Relaxed structures: HfZn2

Shear strain was applied to HfZn2 between [001] and [110]. The strain is the decrease of the right angle between them, in hundredths of a radian. Only the atoms relaxed in the strained cells.

HfZn2 (Fd-3m), +1.5% shear strain between [001] and [110], relaxed in PBEsol (VASP):
{"group": "C2/m", "cell": {"a": 8.793, "b": 5.113, "c": 5.113, "beta": 124.69}, "sites": [["Hf", "4i", 0.125, 0.5, 0.875], ["Zn", "2a", 0, 0, 0], ["Zn", "2c", 0, 0, 0.5], ["Zn", "4f", 0.25, 0.25, 0.5]]}

HfZn2 (Fd-3m), +3% shear strain between [001] and [110], relaxed in PBEsol (VASP):
{"group": "C2/m", "cell": {"a": 8.731, "b": 5.113, "c": 5.114, "beta": 124.11}, "sites": [["Hf", "4i", 0.1249, 0.5, 0.8749], ["Zn", "2a", 0, 0, 0], ["Zn", "2c", 0, 0, 0.5], ["Zn", "4f", 0.25, 0.25, 0.5]]}

HfZn2 (Fd-3m), +4.5% shear strain between [001] and [110], relaxed in PBEsol (VASP):
{"group": "C2/m", "cell": {"a": 8.668, "b": 5.113, "c": 5.114, "beta": 123.54}, "sites": [["Hf", "4i", 0.1247, 0.5, 0.8746], ["Zn", "2a", 0, 0, 0], ["Zn", "2c", 0, 0, 0.5], ["Zn", "4f", 0.25, 0.25, 0.5]]}
